Relaxed structures: Ag5Cl3Br2

Films of Ag5Cl3Br2 with (100) faces were cut to different thicknesses. Each has the bulk's composition, and bare surfaces. Indices refer to the conventional cell of the ordered crystal (Immm). On the cubic axes of the simpler crystal in which Cl and Br aren't told apart, (100) is of the type {110}. The in-plane lattice was held at the bulk's, and all atoms relaxed.

The (100) surface of Ag5Cl3Br2 (Immm), 3.9 Å film, relaxed in PBEsol (VASP):
20
Lattice="5.5519 0 0 0 19.5087 0 0 0 14.9608" pbc="T T F"
Cl 2.776 2.314 4.827
Cl 2.776 17.195 4.827
Ag 2.776 0 5.372
Br 0 4.926 5.955
Br 0 14.582 5.955
Ag 0 2.398 6.124
Ag 0 17.111 6.124
Cl 0 0 6.578
Ag 2.776 3.729 6.75
Ag 2.776 15.779 6.75
Ag 0 6.025 8.211
Ag 0 13.484 8.211
Cl 2.776 9.754 8.383
Ag 2.776 7.357 8.836
Ag 2.776 12.152 8.836
Br 2.776 4.828 9.006
Br 2.776 14.681 9.006
Ag 0 9.754 9.589
Cl 0 7.441 10.134
Cl 0 12.068 10.134

The (100) surface of Ag5Cl3Br2 (Immm), 5.9 Å film, relaxed in PBEsol (VASP):
30
Lattice="5.5519 0 0 0 19.5087 0 0 0 16.9216" pbc="T T F"
Br 0 3.862 6.392
Br 0 15.646 6.392
Ag 2.776 3.786 6.55
Ag 2.776 15.723 6.55
Cl 0 0 6.577
Cl 0 7.83 6.561
Cl 0 11.678 6.561
Ag 2.776 0 6.739
Ag 2.776 7.828 6.703
Ag 2.776 11.68 6.703
Ag 0 1.941 8.461
Cl 2.776 1.958 8.461
Br 2.776 5.766 8.461
Ag 0 5.874 8.461
Ag 0 9.754 8.461
Cl 2.776 9.754 8.461
Ag 0 13.635 8.461
Br 2.776 13.743 8.461
Ag 0 17.567 8.461
Cl 2.776 17.55 8.461
Ag 2.776 0 10.182
Ag 2.776 7.828 10.219
Ag 2.776 11.68 10.219
Cl 0 0 10.344
Ag 2.776 3.786 10.372
Cl 0 7.83 10.361
Cl 0 11.678 10.361
Ag 2.776 15.723 10.372
Br 0 3.862 10.53
Br 0 15.646 10.53

The (100) surface of Ag5Cl3Br2 (Immm), 7.8 Å film, relaxed in PBEsol (VASP):
40
Lattice="5.5519 0 0 0 19.5087 0 0 0 18.8823" pbc="T T F"
Br 0 3.865 6.253
Br 0 15.643 6.253
Cl 0 7.881 6.442
Cl 0 11.628 6.442
Cl 0 0 6.52
Ag 2.776 3.779 6.794
Ag 2.776 7.937 6.84
Ag 2.776 11.572 6.84
Ag 2.776 15.729 6.794
Ag 2.776 0 6.951
Ag 0 5.875 8.107
Ag 0 13.634 8.107
Ag 0 1.975 8.214
Ag 0 17.534 8.214
Ag 0 9.754 8.26
Cl 2.776 1.944 8.632
Br 2.776 5.856 8.552
Br 2.776 13.653 8.552
Cl 2.776 17.565 8.632
Cl 2.776 9.754 8.659
Cl 0 0 10.223
Br 0 3.899 10.33
Cl 0 7.811 10.25
Cl 0 11.698 10.25
Br 0 15.61 10.33
Ag 2.776 0 10.622
Ag 2.776 7.78 10.669
Ag 2.776 11.729 10.669
Ag 2.776 3.88 10.775
Ag 2.776 15.629 10.775
Ag 0 9.754 11.931
Ag 0 1.817 12.043
Ag 0 17.691 12.043
Ag 0 5.975 12.088
Ag 0 13.534 12.088
Cl 2.776 1.873 12.44
Cl 2.776 9.754 12.362
Cl 2.776 17.635 12.44
Br 2.776 5.889 12.63
Br 2.776 13.62 12.63
